Relaxed structures: Co2PdNi5

Films of Co2PdNi5 with (11-20) faces were cut to different thicknesses. Each has the bulk's composition, and bare surfaces. The in-plane lattice was held at the bulk's, and all atoms relaxed.

The (11-20) surface of Co2PdNi5 (R3m), 3.8 Å film, spin-polarized, relaxed in PBEsol:
24
Lattice="16.2511 0.0008 0 -0.388 4.3306 0 0 0 15.5108" pbc="T T F"
Pd 10.048 1.602 6.343
Co 14.189 0.61 6.646
Ni 3.935 1.069 6.636
Ni -0.184 2.222 6.625
Ni 5.809 2.634 6.639
Co 12.034 3.299 6.628
Ni 1.692 3.815 6.631
Ni 7.612 4.239 6.616
Ni 0.011 0.065 7.755
Ni 5.983 0.477 7.755
Co 12.171 1.111 7.755
Ni 1.87 1.648 7.755
Ni 7.889 2.061 7.755
Co 14.031 2.805 7.755
Ni 3.738 3.229 7.755
Pd 9.822 3.764 7.755
Co 14.189 0.61 8.864
Ni 3.935 1.069 8.875
Ni -0.184 2.222 8.886
Ni 5.809 2.634 8.872
Co 12.034 3.299 8.883
Ni 1.692 3.815 8.88
Ni 7.612 4.239 8.894
Pd 10.048 1.602 9.168

The (11-20) surface of Co2PdNi5 (R3m), 3.8 Å film, spin-polarized, relaxed in r2SCAN:
24
Lattice="16.345 0.0001 0 -0.3904 4.3579 0 0 0 15.5108" pbc="T T F"
Pd 10.088 1.612 6.322
Ni 3.964 1.086 6.632
Ni -0.167 2.251 6.623
Ni 5.841 2.636 6.635
Co 12.088 3.26 6.636
Ni 1.715 3.859 6.63
Ni 7.643 4.25 6.594
Co 14.278 0.656 6.659
Ni 0.042 0.106 7.755
Ni 6.014 0.459 7.755
Co 12.212 1.055 7.755
Ni 1.903 1.688 7.755
Ni 7.907 2.044 7.755
Co 14.155 2.863 7.755
Ni 3.762 3.262 7.755
Pd 9.848 3.781 7.755
Co 14.278 0.656 8.852
Ni 3.964 1.086 8.879
Ni -0.167 2.251 8.888
Ni 5.841 2.636 8.876
Co 12.088 3.26 8.875
Ni 1.715 3.859 8.881
Ni 7.643 4.25 8.917
Pd 10.088 1.612 9.189

The (11-20) surface of Co2PdNi5 (R3m), 5.0 Å film, spin-polarized, relaxed in PBEsol:
32
Lattice="16.2511 0.0008 0 -0.388 4.3306 0 0 0 16.7662" pbc="T T F"
Pd 10.058 1.631 6.259
Co 14.219 0.59 6.713
Ni 3.951 1.061 6.682
Ni -0.184 2.185 6.685
Ni 5.787 2.653 6.665
Co 12.02 3.321 6.686
Ni 1.698 3.792 6.677
Ni 7.598 4.257 6.66
Ni 0.035 0.034 7.708
Ni 5.993 0.491 7.745
Co 12.174 1.154 7.695
Ni 1.893 1.624 7.725
Ni 7.851 2.081 7.688
Co 14.016 2.766 7.729
Ni 3.742 3.223 7.723
Pd 9.802 3.785 7.669
Co 14.21 0.601 9.037
Ni 3.936 1.058 9.043
Ni 5.799 2.656 9.022
Ni 1.699 3.79 9.042
Pd 9.996 1.62 9.098
Ni -0.159 2.2 9.058
Co 11.98 3.319 9.071
Ni 7.657 4.247 9.078
Ni 0.01 0.02 10.082
Ni 5.981 0.488 10.101
Co 12.214 1.156 10.08
Ni 1.892 1.626 10.089
Ni 7.792 2.092 10.106
Co 14.025 2.755 10.053
Ni 3.757 3.226 10.084
Pd 9.864 3.796 10.507

The (11-20) surface of Co2PdNi5 (R3m), 5.0 Å film, spin-polarized, relaxed in r2SCAN:
32
Lattice="16.345 0.0001 0 -0.3904 4.3579 0 0 0 16.7662" pbc="T T F"
Pd 10.105 1.618 6.223
Ni 7.636 4.26 6.642
Co 14.317 0.64 6.721
Ni 3.969 1.075 6.675
Ni -0.156 2.219 6.669
Ni 5.826 2.645 6.666
Co 12.081 3.296 6.69
Ni 1.709 3.826 6.655
Ni 0.045 0.048 7.692
Ni 6.016 0.485 7.719
Co 12.239 1.134 7.673
Ni 1.905 1.664 7.7
Ni 7.895 2.096 7.658
Co 14.102 2.802 7.718
Ni 3.752 3.268 7.686
Pd 9.851 3.786 7.659
Co 14.297 0.623 9.048
Ni 5.821 2.664 9.047
Ni 3.947 1.09 9.08
Pd 10.046 1.607 9.107
Ni -0.151 2.227 9.074
Co 12.044 3.313 9.093
Ni 1.709 3.843 9.066
Ni 7.7 4.275 9.108
Co 14.122 2.819 10.046
Ni 0.039 0.04 10.097
Ni 6.021 0.466 10.1
Co 12.276 1.117 10.077
Ni 1.905 1.647 10.111
Ni 7.831 2.081 10.124
Ni 3.774 3.254 10.092
Pd 9.91 3.797 10.543

The (11-20) surface of Co2PdNi5 (R3m), 6.3 Å film, spin-polarized, relaxed in PBEsol:
40
Lattice="16.2511 0.0008 0 -0.388 4.3306 0 0 0 18.0215" pbc="T T F"
Pd 10.064 1.614 6.225
Ni 7.58 4.269 6.645
Co 14.227 0.58 6.695
Ni 3.934 1.077 6.684
Ni -0.176 2.197 6.681
Ni 5.776 2.666 6.681
Co 12.051 3.274 6.655
Ni 1.696 3.809 6.683
Pd 9.815 3.776 7.589
Ni 0.025 0.035 7.747
Co 12.202 1.113 7.716
Ni 7.849 2.096 7.702
Ni 5.975 0.504 7.753
Ni 1.882 1.642 7.753
Co 14.03 2.763 7.758
Ni 3.739 3.238 7.755
Co 14.19 0.577 9.011
Ni 3.933 1.076 9.011
Pd 10.005 1.607 9.011
Ni -0.165 2.198 9.011
Ni 5.815 2.66 9.011
Co 12.003 3.29 9.011
Ni 1.698 3.806 9.011
Ni 7.624 4.272 9.011
Ni 0.025 0.035 10.274
Ni 5.975 0.504 10.268
Co 12.202 1.113 10.306
Ni 1.882 1.642 10.268
Ni 7.849 2.096 10.319
Co 14.03 2.763 10.264
Ni 3.739 3.238 10.267
Pd 9.815 3.776 10.433
Co 14.227 0.58 11.327
Ni 3.934 1.077 11.337
Ni -0.176 2.197 11.341
Ni 5.776 2.666 11.341
Ni 1.696 3.809 11.338
Co 12.051 3.274 11.366
Ni 7.58 4.269 11.377
Pd 10.064 1.614 11.797

The (11-20) surface of Co2PdNi5 (R3m), 6.3 Å film, spin-polarized, relaxed in r2SCAN:
40
Lattice="16.345 0.0001 0 -0.3904 4.3579 0 0 0 18.0215" pbc="T T F"
Pd 10.086 1.637 6.185
Ni 7.596 4.288 6.628
Co 14.313 0.616 6.706
Ni 3.957 1.082 6.672
Ni -0.147 2.208 6.676
Ni 5.801 2.667 6.658
Co 12.119 3.27 6.65
Ni 1.719 3.829 6.661
Pd 9.86 3.811 7.573
Ni 0.05 0.036 7.738
Co 12.236 1.111 7.715
Ni 1.91 1.663 7.749
Ni 7.877 2.106 7.679
Co 14.148 2.791 7.749
Ni 5.995 0.491 7.752
Ni 3.762 3.261 7.754
Co 14.275 0.575 9.011
Ni 3.957 1.088 9.011
Pd 10.049 1.633 9.011
Ni -0.158 2.212 9.011
Ni 5.866 2.66 9.011
Co 12.111 3.298 9.011
Ni 1.707 3.839 9.011
Ni 7.662 4.302 9.011
Ni 0.05 0.036 10.283
Ni 5.995 0.491 10.27
Co 12.236 1.111 10.306
Ni 1.91 1.663 10.273
Ni 7.877 2.106 10.342
Co 14.148 2.791 10.272
Ni 3.762 3.261 10.268
Pd 9.86 3.811 10.449
Co 14.313 0.616 11.315
Ni 3.957 1.082 11.35
Ni -0.147 2.208 11.346
Ni 5.801 2.667 11.364
Co 12.119 3.27 11.371
Ni 1.719 3.829 11.36
Ni 7.596 4.288 11.393
Pd 10.086 1.637 11.837
